Relaxed structures: Ni6BSn2

Films of Ni6BSn2 with (111) faces were cut to different thicknesses. Each has the bulk's composition, and bare surfaces. Indices refer to the conventional cell of the ordered crystal (Fm-3m). The in-plane lattice was held at the bulk's, and all atoms relaxed.

Ni6BSn2 (Fm-3m), relaxed in r2SCAN+rVV10:
{"group": "Fm-3m", "cell": {"a": 7.524}, "sites": [["B", "4a", 0, 0, 0], ["Ni", "24e", 0, 0, 0.2573], ["Sn", "8c", 0.25, 0.25, 0.25]]}

The (111) surface of Ni6BSn2 (Fm-3m), 4.3 Å film, relaxed in r2SCAN:
9
Lattice="5.3386 0 0 -2.6693 4.6234 0 0 0 15.2364" pbc="T T F"
Sn 0 0 6.271
Ni 2.669 0.1 6.62
Ni 1.421 2.262 6.62
Ni 3.917 2.262 6.62
B 0 3.082 7.618
Ni 0 1.441 8.616
Ni -1.421 3.903 8.616
Ni 1.421 3.903 8.616
Sn 2.669 1.541 8.966

The (111) surface of Ni6BSn2 (Fm-3m), 4.3 Å film, relaxed in PBEsol:
9
Lattice="5.3218 0 0 -2.6609 4.6088 0 0 0 15.2364" pbc="T T F"
Sn 0 0 6.289
Ni 2.661 0.099 6.613
Ni 1.416 2.255 6.613
Ni 3.906 2.255 6.613
B 0 3.073 7.618
Ni 0 1.438 8.624
Ni -1.416 3.89 8.624
Ni 1.416 3.89 8.624
Sn 2.661 1.536 8.947

The (111) surface of Ni6BSn2 (Fm-3m), 4.3 Å film, relaxed in r2SCAN+rVV10:
9
Lattice="5.3201 0 0 -2.6601 4.6074 0 0 0 15.2364" pbc="T T F"
Sn 0 0 6.273
Ni 2.66 0.1 6.618
Ni 1.417 2.254 6.618
Ni 3.904 2.254 6.618
B 0 3.072 7.618
Ni 0 1.436 8.618
Ni -1.417 3.889 8.618
Ni 1.417 3.889 8.618
Sn 2.66 1.536 8.964

The (111) surface of Ni6BSn2 (Fm-3m), 8.7 Å film, relaxed in r2SCAN:
18
Lattice="5.3386 0 0 -2.6693 4.6234 0 0 0 19.5816" pbc="T T F"
Sn 0 0 6.28
Ni 2.669 0.065 6.586
Ni 1.391 2.279 6.586
Ni 3.948 2.279 6.586
B 0 3.082 7.604
Ni 0 1.485 8.747
Sn 2.669 1.541 8.711
Ni -1.384 3.881 8.747
Ni 1.384 3.881 8.747
Ni 1.286 0.742 10.835
Ni 4.053 0.742 10.835
Ni 2.669 3.139 10.835
Sn 0 3.082 10.871
B 2.669 1.541 11.978
Ni -1.278 2.344 12.996
Ni 1.278 2.344 12.996
Ni 0 4.558 12.996
Sn 0 0 13.302

The (111) surface of Ni6BSn2 (Fm-3m), 8.7 Å film, relaxed in PBEsol:
18
Lattice="5.3218 0 0 -2.6609 4.6088 0 0 0 19.5816" pbc="T T F"
Sn 0 0 6.302
Ni 2.661 0.065 6.586
Ni 1.387 2.272 6.586
Ni 3.935 2.272 6.586
B 0 3.073 7.613
Sn 2.661 1.536 8.709
Ni 0 1.478 8.752
Ni -1.381 3.87 8.752
Ni 1.381 3.87 8.752
Ni 1.28 0.739 10.829
Ni 4.042 0.739 10.829
Ni 2.661 3.131 10.829
Sn 0 3.073 10.872
B 2.661 1.536 11.969
Ni -1.274 2.337 12.995
Ni 1.274 2.337 12.995
Ni 0 4.544 12.995
Sn 0 0 13.28

The (111) surface of Ni6BSn2 (Fm-3m), 8.7 Å film, relaxed in r2SCAN+rVV10:
18
Lattice="5.3201 0 0 -2.6601 4.6074 0 0 0 19.5816" pbc="T T F"
Sn 0 0 6.287
Ni 2.66 0.066 6.589
Ni 1.387 2.271 6.589
Ni 3.933 2.271 6.589
B 0 3.072 7.609
Sn 2.66 1.536 8.714
Ni 0 1.478 8.75
Ni -1.38 3.869 8.75
Ni 1.38 3.869 8.75
Ni 1.28 0.739 10.831
Ni 4.04 0.739 10.831
Ni 2.66 3.13 10.831
Sn 0 3.072 10.868
B 2.66 1.536 11.972
Ni -1.273 2.337 12.992
Ni 1.273 2.337 12.992
Ni 0 4.541 12.992
Sn 0 0 13.295

The (111) surface of Ni6BSn2 (Fm-3m), 13.0 Å film, relaxed in r2SCAN:
27
Lattice="5.3386 0 0 -2.6693 4.6234 0 0 0 23.9268" pbc="T T F"
Sn 0 0 6.263
Ni 2.669 0.059 6.585
Ni 1.386 2.282 6.585
Ni 3.952 2.282 6.585
B 0 3.082 7.612
Ni 0 1.478 8.748
Sn 2.669 1.541 8.697
Ni -1.389 3.884 8.748
Ni 1.389 3.884 8.748
Ni 1.299 0.75 10.849
Ni 4.04 0.75 10.849
Ni 2.669 3.124 10.849
Sn 0 3.082 10.867
B 2.669 1.541 11.963
Sn 0 0 13.059
Ni -1.299 2.332 13.077
Ni 1.299 2.332 13.077
Ni 0 4.582 13.077
Sn 2.669 1.541 15.23
Ni 0 1.604 15.179
Ni -1.28 3.821 15.179
Ni 1.28 3.821 15.179
B 0 0 16.315
Ni 1.386 0.8 17.342
Ni 3.952 0.8 17.342
Ni 2.669 3.023 17.342
Sn 0 3.082 17.663

The (111) surface of Ni6BSn2 (Fm-3m), 13.0 Å film, relaxed in PBEsol:
27
Lattice="5.3218 0 0 -2.6609 4.6088 0 0 0 23.9268" pbc="T T F"
Sn 0 0 6.294
Ni 2.661 0.058 6.591
Ni 1.381 2.275 6.591
Ni 3.941 2.275 6.591
B 0 3.073 7.628
Sn 2.661 1.536 8.702
Ni 0 1.471 8.761
Ni -1.387 3.873 8.761
Ni 1.387 3.873 8.761
Ni 1.293 0.747 10.851
Ni 4.029 0.747 10.851
Sn 0 3.073 10.872
Ni 2.661 3.116 10.851
B 2.661 1.536 11.963
Sn 0 0 13.055
Ni -1.293 2.326 13.076
Ni 1.293 2.326 13.076
Ni 0 4.566 13.076
Sn 2.661 1.536 15.225
Ni 0 1.601 15.166
Ni -1.274 3.808 15.166
Ni 1.274 3.808 15.166
B 0 0 16.299
Ni 1.381 0.797 17.335
Ni 3.941 0.797 17.335
Ni 2.661 3.014 17.335
Sn 0 3.073 17.633

The (111) surface of Ni6BSn2 (Fm-3m), 13.0 Å film, relaxed in r2SCAN+rVV10:
27
Lattice="5.3201 0 0 -2.6601 4.6074 0 0 0 23.9268" pbc="T T F"
Sn 0 0 6.277
Ni 2.66 0.061 6.595
Ni 1.382 2.273 6.595
Ni 3.938 2.273 6.595
B 0 3.072 7.623
Sn 2.66 1.536 8.707
Ni 0 1.471 8.758
Ni -1.386 3.872 8.758
Ni 1.386 3.872 8.758
Ni 1.293 0.746 10.851
Ni 4.028 0.746 10.851
Sn 0 3.072 10.87
Ni 2.66 3.115 10.851
B 2.66 1.536 11.963
Sn 0 0 13.056
Ni -1.293 2.325 13.075
Ni 1.293 2.325 13.075
Ni 0 4.564 13.075
Sn 2.66 1.536 15.22
Ni 0 1.6 15.169
Ni -1.274 3.807 15.169
Ni 1.274 3.807 15.169
B 0 0 16.304
Ni 1.382 0.798 17.332
Ni 3.938 0.798 17.332
Ni 2.66 3.011 17.332
Sn 0 3.072 17.649

The (111) surface of Ni6BSn2 (Fm-3m), 17.4 Å film, relaxed in r2SCAN:
36
Lattice="5.3386 0 0 -2.6693 4.6234 0 0 0 28.272" pbc="T T F"
Sn 0 0 6.258
Ni 2.669 0.058 6.574
Ni 1.385 2.282 6.574
Ni 3.953 2.282 6.574
B 0 3.082 7.604
Ni 0 1.48 8.747
Sn 2.669 1.541 8.685
Ni -1.387 3.883 8.747
Ni 1.387 3.883 8.747
Ni 1.302 0.752 10.845
Ni 4.036 0.752 10.845
Ni 2.669 3.119 10.845
Sn 0 3.082 10.861
B 2.669 1.541 11.968
Sn 0 0 13.047
Ni -1.294 2.335 13.076
Ni 1.294 2.335 13.076
Ni 0 4.576 13.076
Sn 2.669 1.541 15.225
Ni 0 1.588 15.196
Ni -1.294 3.829 15.196
Ni 1.294 3.829 15.196
B 0 0 16.304
Ni 1.367 0.789 17.427
Ni 3.972 0.789 17.427
Ni 2.669 3.045 17.427
Sn 0 3.082 17.411
Ni 2.669 0.061 19.525
Ni 1.387 2.281 19.525
Ni 3.951 2.281 19.525
Sn 0 0 19.587
B 0 3.082 20.668
Ni 0 1.483 21.698
Ni -1.385 3.882 21.698
Ni 1.385 3.882 21.698
Sn 2.669 1.541 22.014

The (111) surface of Ni6BSn2 (Fm-3m), 17.4 Å film, relaxed in PBEsol:
36
Lattice="5.3218 0 0 -2.6609 4.6088 0 0 0 28.272" pbc="T T F"
Sn 0 0 6.297
Ni 2.661 0.058 6.59
Ni 1.38 2.276 6.59
Ni 3.941 2.276 6.59
B 0 3.073 7.629
Sn 2.661 1.536 8.698
Ni 0 1.473 8.768
Ni -1.385 3.872 8.768
Ni 1.385 3.872 8.768
Ni 1.297 0.749 10.854
Ni 4.025 0.749 10.854
Sn 0 3.073 10.873
Ni 2.661 3.112 10.854
B 2.661 1.536 11.976
Sn 0 0 13.05
Ni -1.287 2.329 13.081
Ni 1.287 2.329 13.081
Ni 0 4.559 13.081
Sn 2.661 1.536 15.222
Ni 0 1.586 15.191
Ni -1.287 3.816 15.191
Ni 1.287 3.816 15.191
B 0 0 16.296
Ni 1.364 0.788 17.418
Ni 3.958 0.788 17.418
Ni 2.661 3.034 17.418
Sn 0 3.073 17.399
Ni 2.661 0.063 19.504
Ni 1.385 2.273 19.504
Ni 3.937 2.273 19.504
Sn 0 0 19.574
B 0 3.073 20.643
Ni 0 1.479 21.682
Ni -1.38 3.87 21.682
Ni 1.38 3.87 21.682
Sn 2.661 1.536 21.975

The (111) surface of Ni6BSn2 (Fm-3m), 17.4 Å film, relaxed in r2SCAN+rVV10:
36
Lattice="5.3201 0 0 -2.6601 4.6074 0 0 0 28.272" pbc="T T F"
Sn 0 0 6.28
Ni 2.66 0.06 6.592
Ni 1.382 2.274 6.592
Ni 3.938 2.274 6.592
B 0 3.072 7.623
Sn 2.66 1.536 8.703
Ni 0 1.474 8.764
Ni -1.384 3.871 8.764
Ni 1.384 3.871 8.764
Ni 1.296 0.748 10.854
Ni 4.024 0.748 10.854
Sn 0 3.072 10.872
Ni 2.66 3.111 10.854
B 2.66 1.536 11.975
Sn 0 0 13.051
Ni -1.288 2.328 13.081
Ni 1.288 2.328 13.081
Ni 0 4.558 13.081
Sn 2.66 1.536 15.221
Ni 0 1.585 15.191
Ni -1.288 3.815 15.191
Ni 1.288 3.815 15.191
B 0 0 16.297
Ni 1.364 0.788 17.418
Ni 3.956 0.788 17.418
Ni 2.66 3.032 17.418
Sn 0 3.072 17.4
Ni 2.66 0.062 19.508
Ni 1.384 2.273 19.508
Ni 3.936 2.273 19.508
Sn 0 0 19.569
B 0 3.072 20.649
Ni 0 1.476 21.681
Ni -1.382 3.869 21.681
Ni 1.382 3.869 21.681
Sn 2.66 1.536 21.992
